Relaxed structures: BaNiZn

In BaNiZn, every Zn atom was replaced by Ga or In. Each began in the structure of BaNiZn, and the atoms and the lattice relaxed within its symmetry.

BaNiZn (P63/mmc), relaxed in PBEsol (our DFT code):
{"group": "P6_3/mmc", "cell": {"a": 4.231, "c": 9.112}, "sites": [["Ba", "2a", 0, 0, 0], ["Ni", "2c", "1/3", "2/3", 0.25], ["Zn", "2d", "1/3", "2/3", 0.75]]}

BaNiZn (P63/mmc), relaxed in N12 (VASP):
{"group": "P6_3/mmc", "cell": {"a": 4.292, "c": 9.056}, "sites": [["Ba", "2a", 0, 0, 0], ["Ni", "2c", "1/3", "2/3", 0.25], ["Zn", "2d", "1/3", "2/3", 0.75]]}

BaNiZn (P63/mmc), relaxed in r2SCAN+rVV10 (our DFT code):
{"group": "P6_3/mmc", "cell": {"a": 4.248, "c": 9.271}, "sites": [["Ba", "2a", 0, 0, 0], ["Ni", "2c", "1/3", "2/3", 0.25], ["Zn", "2d", "1/3", "2/3", 0.75]]}

BaNiGa (P63/mmc), relaxed in PBEsol (our DFT code):
{"group": "P6_3/mmc", "cell": {"a": 4.168, "c": 9.615}, "sites": [["Ba", "2a", 0, 0, 0], ["Ga", "2d", "1/3", "2/3", 0.75], ["Ni", "2c", "1/3", "2/3", 0.25]]}

BaNiGa (P63/mmc), relaxed in N12 (VASP):
{"group": "P6_3/mmc", "cell": {"a": 4.202, "c": 9.566}, "sites": [["Ba", "2a", 0, 0, 0], ["Ga", "2d", "1/3", "2/3", 0.75], ["Ni", "2c", "1/3", "2/3", 0.25]]}

BaNiGa (P63/mmc), relaxed in r2SCAN+rVV10 (our DFT code):
{"group": "P6_3/mmc", "cell": {"a": 4.155, "c": 9.943}, "sites": [["Ba", "2a", 0, 0, 0], ["Ga", "2d", "1/3", "2/3", 0.75], ["Ni", "2c", "1/3", "2/3", 0.25]]}

BaNiIn (P63/mmc), relaxed in PBEsol (our DFT code):
{"group": "P6_3/mmc", "cell": {"a": 4.488, "c": 9.388}, "sites": [["Ba", "2a", 0, 0, 0], ["In", "2d", "1/3", "2/3", 0.75], ["Ni", "2c", "1/3", "2/3", 0.25]]}

BaNiIn (P63/mmc), relaxed in N12 (VASP):
{"group": "P6_3/mmc", "cell": {"a": 4.538, "c": 9.298}, "sites": [["Ba", "2a", 0, 0, 0], ["In", "2d", "1/3", "2/3", 0.75], ["Ni", "2c", "1/3", "2/3", 0.25]]}

BaNiIn (P63/mmc), relaxed in r2SCAN+rVV10 (our DFT code):
{"group": "P6_3/mmc", "cell": {"a": 4.492, "c": 9.679}, "sites": [["Ba", "2a", 0, 0, 0], ["In", "2d", "1/3", "2/3", 0.75], ["Ni", "2c", "1/3", "2/3", 0.25]]}
